Relaxed structures: CoFe

Hydrostatic pressure was applied to CoFe. The atoms and the lattice relaxed at each pressure.

CoFe (Cmmm), at 2 GPa, spin-polarized, relaxed in PBEsol (VASP):
{"group": "Cmmm", "cell": {"a": 2.769, "b": 3.967, "c": 3.928}, "sites": [["Co", "2a", 0, 0, 0], ["Fe", "2c", 0, 0.5, 0.5]]}

CoFe (Cmmm), at 4 GPa, spin-polarized, relaxed in PBEsol (VASP):
{"group": "Cmmm", "cell": {"a": 2.76, "b": 3.954, "c": 3.918}, "sites": [["Co", "2a", 0, 0, 0], ["Fe", "2c", 0, 0.5, 0.5]]}

CoFe (Cmmm), at 6 GPa, spin-polarized, relaxed in PBEsol (VASP):
{"group": "Cmmm", "cell": {"a": 2.752, "b": 3.941, "c": 3.909}, "sites": [["Co", "2a", 0, 0, 0], ["Fe", "2c", 0, 0.5, 0.5]]}

CoFe (Cmmm), at 8 GPa, spin-polarized, relaxed in PBEsol (VASP):
{"group": "Cmmm", "cell": {"a": 2.745, "b": 3.929, "c": 3.899}, "sites": [["Co", "2a", 0, 0, 0], ["Fe", "2c", 0, 0.5, 0.5]]}
